Orthorhombic CoAu5 from first principles

This crystal was built from CoPt5 (Cmmm) by replacing Pt by Au.

Method
We optimised the atoms and lattice with plane-wave PBEsol in VASP, keeping the symmetry. For comparison we relaxed it with the machine-learned potential PET-OMat-S and N12 (VASP).

Computing times, on virtual CPUs of a shared Intel Xeon server
Method | k-points | One run
PBEsol (VASP) | 10×10×10 | not given
N12 (VASP) | 10×10×10 | not given
PET-OMat-S | n/a | under 1 s on 1 CPU
PBEsol+DMFT (w2dynamics) | 8×10×10 | 11 min on 8 CPUs
One run is the wall time to compute the 6-atom cell from scratch, at fixed geometry with those k-points, plus any analysis of its bands, orbitals and charges, which differs between methods. DMFT's k-points and times are for primitive cells, which can have fewer atoms, and one run covers its bands and all the iterations of its loop.

The anisotropy is the energy with the spins across an axis, as a mean over such directions, less that with them along it. Here that axis is the orthorhombic axis of 12.07 Å. It is the spin-orbit part alone, with no dipolar or shape energy, for a perfectly ordered crystal at 0 K, from the magnetic force theorem on a finer k-mesh than the one listed (in the first method, 17×17×16). In tests on 17 metals, PBEsol gave the measured sign for 16, but came within a factor of two for only 10. N12 is a nonseparable gradient functional of the Minnesota family, fitted to molecules and solids. Bulk CoAu5 was computed with parallel spins. At its relaxed geometry under PBEsol, one antiparallel start ends about 50 meV per magnetic atom lower, so the moment, gap and stability given are not the ground state's.

Structure
The crystal is orthorhombic (Cmmm). Its primitive cell in fractional coordinates:
a, b, c = 6.357, 6.357, 3.993 Å; α, β, γ = 90°, 90°, 143.31°
Co 0 0 0
Au 0.5 0.5 0.5
Au 0.6619 0.3381 0
Au 0.3381 0.6619 0
Au 0.8382 0.1618 0.5
Au 0.1618 0.8382 0.5

Properties
Formation energy (eV/atom): PBEsol gives 0.145, PET-OMat-S gives 0.122, N12 gives 0.135
Spin moment per atom (μB): PBEsol gives 0.28, N12 gives 0.25
Volume per atom (Å³): PBEsol gives 16.07, PET-OMat-S gives 17.01, N12 gives 16.40
Magnetocrystalline anisotropy (positive for an easy axis), in meV/atom: PBEsol gives −0.057, N12 gives −0.011

It has no band gap in PBEsol, and the states at the Fermi level are mainly Co d. Dynamical mean-field theory (PBEsol+DMFT in w2dynamics; U = 7.3 eV and J = 0.88 eV on Co d) describes the paramagnet at 600 K. Such results depend on U and J. The paramagnet is a bad metal, in which d electrons of Co scatter too strongly to form quasiparticles, so it has no mass enhancement. It has unscreened d moments of up to 1.8 μB.

Stability
At 0 K, PET-OMat-S finds no imaginary vibration in a supercell of 48 atoms. In PBEsol it is unstable against its elements.